Relaxed structures: Ge2STe

One point defect at a time was put into Ge2STe: S-on-Ge antisite (next to 2 S and 1 Te); Te vacancy. The perfect cell has 36 atoms. Its lattice was held, and the atoms relaxed.

Ge2STe (Cm), relaxed in PBE (GPAW):
{"group": "Cm", "cell": {"a": 7.469, "b": 4.03, "c": 6.891, "beta": 108.76}, "sites": [["Ge", "2a", 0.0088, 0.5, 0.4775], ["Ge", "2a", 0.0188, 0, 0.027], ["S", "2a", 0.1942, 0.5, 0.2344], ["Te", "2a", 0.2153, 0, 0.7402]]}

A neutral S-on-Ge antisite (next to 2 S and 1 Te) in Ge2STe (Cm), 36-atom cell, relaxed in PBE (GPAW):
36
Lattice="1.5349 6.0452 6.5212 1.5349 -6.0452 6.5212 9.6691 0 -6.5496" pbc="T T T"
Te 7.549 0 -4.843
Ge 4.802 0 -3.158
Ge 8.487 -2.003 -3.109
Ge 8.487 2.003 -3.109
S 10.236 0 -1.56
S 10.418 -4.026 -1.539
S 6.562 -1.988 -1.528
S 2.815 0 -1.54
S 6.562 1.988 -1.528
S 10.418 4.026 -1.539
Ge 11.128 -1.977 -0.168
Ge 7.388 0 -0.152
Ge 11.128 1.977 -0.168
Te 5.301 -4.09 1.632
Te 5.301 4.09 1.632
Te 1.584 -1.992 1.732
Te 9.026 -2.016 1.732
Te 5.263 0 1.718
Te 1.584 1.992 1.732
Te 9.026 2.016 1.732
Ge 2.649 -3.972 3.416
Ge 6.124 -2.117 3.393
Ge 10.033 0 3.42
Ge 6.124 2.117 3.393
Ge 2.649 3.972 3.416
Ge 2.54 0 3.465
S 4.046 -2.446 4.766
S 4.046 2.446 4.766
S 8.229 0 5.013
Ge 5.161 -4.102 6.317
Ge 8.988 -2.04 6.343
Ge 8.988 2.04 6.343
Ge 5.161 4.102 6.317
S 4.709 0 6.369
Te 3.138 0 8.093
Ge 3.092 0 12.89

A neutral Te vacancy in Ge2STe (Cm), 36-atom cell, relaxed in PBE (GPAW):
35
Lattice="1.5349 6.0452 6.5212 1.5349 -6.0452 6.5212 9.6691 0 -6.5496" pbc="T T T"
Te 7.489 -0.032 -4.84
Ge 8.535 -1.982 -3.132
Ge 8.603 1.874 -3.101
S 10.246 0.147 -1.773
S 10.216 -4.033 -1.561
S 6.667 -1.898 -1.452
S 6.717 1.753 -1.488
S 10.316 3.994 -1.532
Ge 11.08 -2.107 -0.221
Ge 11.118 2.055 -0.203
Ge 7.409 3.772 -0.186
Ge 7.362 -3.89 -0.08
Ge 6.96 -0.081 0.122
Te 8.984 -2.079 1.6
Te 5.245 3.684 1.589
Te 1.579 -1.996 1.693
Te 9.029 1.969 1.726
Te 5.345 -3.977 1.809
Ge 6.101 -1.092 3.324
Ge 2.528 0.118 3.309
Ge 6.113 5.882 3.302
Ge 9.894 -0.103 3.409
Ge 2.511 -3.989 3.459
Ge 6.225 1.678 3.535
Ge 2.603 4.069 3.477
S 4.181 5.686 4.781
S 7.885 -0.355 4.867
S 4.346 -1.598 4.996
S 4.397 2.008 5.162
Ge 5.137 -3.619 6.09
Ge 5.22 3.985 6.315
Ge 12.669 0.051 6.368
Ge 5.31 0.158 6.645
Te 3.088 -3.934 7.964
Te 3.089 0.03 8.35
